Relaxed structures: IrAl

In IrAl, one Ir atom in 16 was replaced by Mn, Co or Pt. All runs used one cell of 32 atoms, in which the atoms and the lattice relaxed.

Mn substituting for Ir in IrAl (Pm-3m), 1 in 16, relaxed in r2SCAN (VASP):
{"group": "Fm-3m", "cell": {"a": 11.942}, "sites": [["Al", "32f", 0.1215, 0.1215, 0.1215], ["Al", "32f", 0.1251, 0.1251, 0.3749], ["Ir", "4b", 0, 0, 0.5], ["Ir", "8c", 0.25, 0.25, 0.25], ["Ir", "24d", 0, 0.25, 0.25], ["Ir", "24e", 0, 0, 0.251], ["Mn", "4a", 0, 0, 0]]}

Mn substituting for Ir in IrAl (Pm-3m), 1 in 16, relaxed in PBEsol (VASP):
{"group": "Fm-3m", "cell": {"a": 11.928}, "sites": [["Al", "32f", 0.1215, 0.1215, 0.1215], ["Al", "32f", 0.1251, 0.1251, 0.3749], ["Ir", "4b", 0, 0, 0.5], ["Ir", "8c", 0.25, 0.25, 0.25], ["Ir", "24d", 0, 0.25, 0.25], ["Ir", "24e", 0, 0, 0.2512], ["Mn", "4a", 0, 0, 0]]}

Co substituting for Ir in IrAl (Pm-3m), 1 in 16, spin-polarized, relaxed in r2SCAN (VASP):
{"group": "Fm-3m", "cell": {"a": 11.95}, "sites": [["Al", "32f", 0.1223, 0.1223, 0.1223], ["Al", "32f", 0.1249, 0.1249, 0.3751], ["Co", "4a", 0, 0, 0], ["Ir", "4b", 0, 0, 0.5], ["Ir", "8c", 0.25, 0.25, 0.25], ["Ir", "24d", 0, 0.25, 0.25], ["Ir", "24e", 0, 0, 0.2501]]}

Co substituting for Ir in IrAl (Pm-3m), 1 in 16, spin-polarized, relaxed in PBEsol (VASP):
{"group": "Fm-3m", "cell": {"a": 11.932}, "sites": [["Al", "32f", 0.1223, 0.1223, 0.1223], ["Al", "32f", 0.1252, 0.1252, 0.3748], ["Co", "4a", 0, 0, 0], ["Ir", "4b", 0, 0, 0.5], ["Ir", "8c", 0.25, 0.25, 0.25], ["Ir", "24d", 0, 0.25, 0.25], ["Ir", "24e", 0, 0, 0.25]]}

Pt substituting for Ir in IrAl (Pm-3m), 1 in 16, relaxed in r2SCAN (VASP):
{"group": "Fm-3m", "cell": {"a": 11.998}, "sites": [["Al", "32f", 0.1246, 0.1246, 0.3754], ["Al", "32f", 0.1256, 0.1256, 0.1256], ["Ir", "4b", 0, 0, 0.5], ["Ir", "8c", 0.25, 0.25, 0.25], ["Ir", "24d", 0, 0.25, 0.25], ["Ir", "24e", 0, 0, 0.2503], ["Pt", "4a", 0, 0, 0]]}

Pt substituting for Ir in IrAl (Pm-3m), 1 in 16, relaxed in PBEsol (VASP):
{"group": "Fm-3m", "cell": {"a": 11.984}, "sites": [["Al", "32f", 0.1246, 0.1246, 0.3754], ["Al", "32f", 0.1256, 0.1256, 0.1256], ["Ir", "4b", 0, 0, 0.5], ["Ir", "8c", 0.25, 0.25, 0.25], ["Ir", "24d", 0, 0.25, 0.25], ["Ir", "24e", 0, 0, 0.2502], ["Pt", "4a", 0, 0, 0]]}
